Relaxed structures: InAlS3

Sheets with different numbers of (001) layers were taken from layered InAlS3, stacked as in the bulk. Indices refer to the conventional cell of the ordered crystal (C2/m). Each sheet stands free in vacuum, and its atoms and in-plane lattice relaxed.

InAlS3 (C2/m), relaxed in HSE06+D3 (VASP):
{"group": "C2/m", "cell": {"a": 12.834, "b": 3.677, "c": 10.039, "beta": 93.76}, "sites": [["Al", "4i", 0.0818, 0.5, 0.7954], ["In", "4i", 0.1541, 0, 0.3865], ["S", "4i", 0.0964, 0.5, 0.2327], ["S", "4i", 0.1399, 0, 0.8933], ["S", "4i", 0.148, 0.5, 0.5788]]}

InAlS3 (C2/m), relaxed in optPBE-vdW (VASP):
{"group": "C2/m", "cell": {"a": 12.929, "b": 3.733, "c": 10.062, "beta": 93.95}, "sites": [["Al", "4i", 0.083, 0.5, 0.7997], ["In", "4i", 0.152, 0, 0.3853], ["S", "4i", 0.0962, 0.5, 0.226], ["S", "4i", 0.1415, 0, 0.8986], ["S", "4i", 0.1469, 0.5, 0.581]]}

InAlS3 (C2/m), relaxed in LDA (CP2K):
{"group": "C2/m", "cell": {"a": 12.526, "b": 3.655, "c": 9.63, "beta": 94.37}, "sites": [["Al", "4i", 0.0828, 0.5, 0.8039], ["In", "4i", 0.1525, 0, 0.3806], ["S", "4i", 0.0989, 0.5, 0.2154], ["S", "4i", 0.1447, 0.5, 0.5788], ["S", "4i", 0.146, 0, 0.9052]]}

A sheet of InAlS3 (C2/m), 1 layer, relaxed in HSE06+D3 (VASP):
10
Lattice="3.6738 0 0 -1.8369 6.4075 0 0 0 20.9745" pbc="T T F"
S 0 1.912 6.525
Al 1.837 1.234 7.509
S 0 5.372 7.809
In 1.837 4.739 9.359
S 1.837 2.218 9.692
S 0 4.945 11.283
In 0 2.424 11.616
S 1.837 1.791 13.165
Al 0 5.93 13.466
S 1.837 5.252 14.449

A sheet of InAlS3 (C2/m), 1 layer, relaxed in rVV10 (our DFT code):
10
Lattice="3.7255 0 0 -1.8627 6.4239 0 0 0 20.9745" pbc="T T F"
S 0 1.944 6.478
Al 1.863 1.242 7.46
S 0 5.369 7.718
In 1.863 4.772 9.335
S 1.863 2.193 9.677
S 0 4.989 11.298
In 0 2.41 11.64
S 1.863 1.813 13.256
Al 0 5.94 13.514
S 1.863 5.238 14.497

A sheet of InAlS3 (C2/m), 1 layer, relaxed in r2SCAN+D3(BJ) (our DFT code):
10
Lattice="3.6775 0 0 -1.8388 6.3685 0 0 0 20.9745" pbc="T T F"
S 0 1.907 6.52
Al 1.839 1.227 7.502
S 0 5.325 7.787
In 1.839 4.726 9.363
S 1.839 2.188 9.688
S 0 4.932 11.286
In 0 2.393 11.612
S 1.839 1.795 13.187
Al 0 5.893 13.472
S 1.839 5.213 14.454

A sheet of InAlS3 (C2/m), 1 layer, relaxed in optPBE-vdW (VASP):
10
Lattice="3.7223 0 0 -1.8611 6.4414 0 0 0 20.9745" pbc="T T F"
S 0 1.932 6.466
Al 1.861 1.242 7.458
S 0 5.389 7.734
In 1.861 4.786 9.344
S 1.861 2.208 9.67
S 0 4.993 11.305
In 0 2.416 11.63
S 1.861 1.812 13.24
Al 0 5.959 13.517
S 1.861 5.269 14.508

A sheet of InAlS3 (C2/m), 1 layer, relaxed in r2SCAN+D3(BJ)-ATM (our DFT code):
10
Lattice="3.6793 0 0 -1.8397 6.3795 0 0 0 20.9745" pbc="T T F"
S 0 1.909 6.523
Al 1.84 1.229 7.504
S 0 5.337 7.789
In 1.84 4.733 9.362
S 1.84 2.194 9.688
S 0 4.938 11.286
In 0 2.399 11.613
S 1.84 1.795 13.186
Al 0 5.903 13.471
S 1.84 5.223 14.452

A sheet of InAlS3 (C2/m), 1 layer, relaxed in LDA (CP2K):
10
Lattice="3.6424 0 0 -1.8212 6.2553 0 0 0 20.9745" pbc="T T F"
S 0 1.907 6.596
Al 1.821 1.184 7.561
S 0 5.179 7.75
In 1.821 4.62 9.342
S 1.821 2.112 9.735
S 0 4.881 11.24
In 0 2.373 11.633
S 1.821 1.815 13.225
Al 0 5.809 13.414
S 1.821 5.087 14.379

A sheet of InAlS3 (C2/m), 2 layers, relaxed in HSE06+D3 (VASP):
20
Lattice="3.6778 0 0 -1.8389 6.4261 0 0 0 30.8283" pbc="T T F"
S 0 1.92 6.454
Al 1.839 1.246 7.438
S 0 5.401 7.737
In 1.839 4.757 9.279
S 1.839 2.239 9.616
S 0 4.963 11.204
In 0 2.443 11.543
S 1.839 1.806 13.084
Al 0 5.963 13.372
S 1.839 5.29 14.356
S 0 2.652 16.472
Al 1.839 1.979 17.456
S 0 6.137 17.745
In 1.839 5.5 19.285
S 1.839 2.979 19.624
S 0 5.703 21.212
In 0 3.185 21.549
S 1.839 2.541 23.092
Al 1.839 0.27 23.39
S 1.839 6.022 24.374

A sheet of InAlS3 (C2/m), 2 layers, relaxed in rVV10 (our DFT code):
20
Lattice="3.7323 0 0 -1.8662 6.4321 0 0 0 30.8283" pbc="T T F"
S 0 1.955 6.469
Al 1.866 1.257 7.451
S 0 5.39 7.707
In 1.866 4.785 9.318
S 1.866 2.209 9.665
S 0 5 11.282
In 0 2.419 11.631
S 1.866 1.825 13.244
Al 0 5.959 13.484
S 1.866 5.252 14.466
S 0 2.698 16.363
Al 1.866 1.991 17.344
S 0 6.125 17.585
In 1.866 5.531 19.197
S 1.866 2.95 19.547
S 0 5.741 21.163
In 0 3.165 21.511
S 1.866 2.56 23.121
Al 1.866 0.261 23.377
S 1.866 5.995 24.36

A sheet of InAlS3 (C2/m), 2 layers, relaxed in r2SCAN+D3(BJ) (our DFT code):
20
Lattice="3.6807 0 0 -1.8403 6.3719 0 0 0 30.8283" pbc="T T F"
S 0 1.918 6.515
Al 1.84 1.238 7.496
S 0 5.339 7.777
In 1.84 4.734 9.348
S 1.84 2.198 9.682
S 0 4.941 11.272
In 0 2.403 11.609
S 1.84 1.805 13.18
Al 0 5.907 13.447
S 1.84 5.219 14.423
S 0 2.657 16.405
Al 1.84 1.968 17.381
S 0 6.07 17.648
In 1.84 5.473 19.219
S 1.84 2.935 19.556
S 0 5.677 21.147
In 0 3.142 21.48
S 1.84 2.537 23.051
Al 1.84 0.265 23.332
S 1.84 5.958 24.313

A sheet of InAlS3 (C2/m), 2 layers, relaxed in optPBE-vdW (VASP):
20
Lattice="3.7279 0 0 -1.8639 6.452 0 0 0 30.8283" pbc="T T F"
S 0 1.972 6.371
Al 1.864 1.287 7.363
S 0 5.443 7.638
In 1.864 4.833 9.242
S 1.864 2.258 9.571
S 0 5.04 11.204
In 0 2.461 11.535
S 1.864 1.862 13.14
Al 0 6.017 13.403
S 1.864 5.33 14.399
S 0 2.645 16.43
Al 1.864 1.957 17.425
S 0 6.113 17.688
In 1.864 5.514 19.294
S 1.864 2.934 19.624
S 0 5.717 21.257
In 0 3.141 21.586
S 1.864 2.532 23.191
Al 1.864 0.235 23.466
S 1.864 6.003 24.458

A sheet of InAlS3 (C2/m), 2 layers, relaxed in r2SCAN+D3(BJ)-ATM (our DFT code):
20
Lattice="3.6828 0 0 -1.8414 6.3841 0 0 0 30.8283" pbc="T T F"
S 0 1.934 6.501
Al 1.841 1.256 7.482
S 0 5.369 7.766
In 1.841 4.76 9.335
S 1.841 2.223 9.665
S 0 4.963 11.261
In 0 2.424 11.592
S 1.841 1.822 13.161
Al 0 5.936 13.435
S 1.841 5.252 14.414
S 0 2.639 16.414
Al 1.841 1.955 17.394
S 0 6.068 17.667
In 1.841 5.467 19.236
S 1.841 2.927 19.568
S 0 5.667 21.163
In 0 3.131 21.493
S 1.841 2.522 23.062
Al 1.841 0.25 23.346
S 1.841 5.957 24.328

A sheet of InAlS3 (C2/m), 2 layers, relaxed in LDA (CP2K):
20
Lattice="3.6488 0 0 -1.8244 6.2611 0 0 0 30.8283" pbc="T T F"
S 0 1.902 6.718
Al 1.824 1.185 7.684
S 0 5.184 7.876
In 1.824 4.62 9.464
S 1.824 2.114 9.856
S 0 4.876 11.363
In 0 2.364 11.757
S 1.824 1.815 13.348
Al 0 5.814 13.527
S 1.824 5.088 14.496
S 0 2.65 16.332
Al 1.824 1.924 17.302
S 0 5.924 17.48
In 1.824 5.375 19.071
S 1.824 2.863 19.465
S 0 5.625 20.972
In 0 3.118 21.365
S 1.824 2.554 22.952
Al 1.824 0.292 23.144
S 1.824 5.836 24.11
